Tetragonal SmAuGa3 from first principles

SmAuGa3 was built from SmCuGa3 (I-4m2) by replacing Cu by Au.

VASP relaxed the cell in PBE, with PBE PAW potentials (Ga_d, Sm, Au), a 500 eV cutoff, Gaussian smearing of 0.1 eV. A copy was also relaxed with the machine-learned potential MACE-MPA-0 and r2SCAN (VASP).

Computing times, on virtual CPUs of a shared server
Method | k-points | One run
PBE (VASP) | 9×9×9 | 4.9 min on 8 CPUs
r2SCAN (VASP) | 9×9×9 | 11 min on 16 CPUs
MACE-MPA-0 | n/a | under 1 s on 1 CPU
One run is the wall time to compute the 5-atom cell from scratch, at fixed geometry with those k-points, plus any analysis of its bands, orbitals and charges, which differs between methods.

The density of states is a broadened average over interpolated bands, and can be 20% or more from the value at the Fermi level itself. PBE: Without U the 4f levels lie too near the Fermi level. r2SCAN: Without U the 4f levels lie too near the Fermi level. The spins were started parallel, and another order may lie lower.

Formation energy (eV/atom): PBE gives −0.553, MACE-MPA-0 gives −0.581
Spin moment per atom (μB): PBE gives 1.16, r2SCAN gives 1.15
Volume per atom (Å³): PBE gives 20.63, MACE-MPA-0 gives 19.85, r2SCAN gives 19.95
Density of states at E_F (states/eV per atom): PBE gives 1.79, r2SCAN gives 0.86

It has no band gap in PBE, and the states at the Fermi level are mainly Sm f.

At 0 K, MACE-MPA-0 finds it unstable, with imaginary vibration at the zone centre (down to 26i cm⁻¹).

The crystal is tetragonal (I-4m2). Its primitive cell in extended XYZ format, in Å:
5
Lattice="-4.3646 0 0 0 4.3646 0 2.1823 -2.1823 -5.414" pbc="T T T"
Au 0 2.182 -2.707
Ga 0 0 -4.173
Ga -2.182 2.182 -1.241
Ga -2.182 0 -2.707
Sm 0 0 0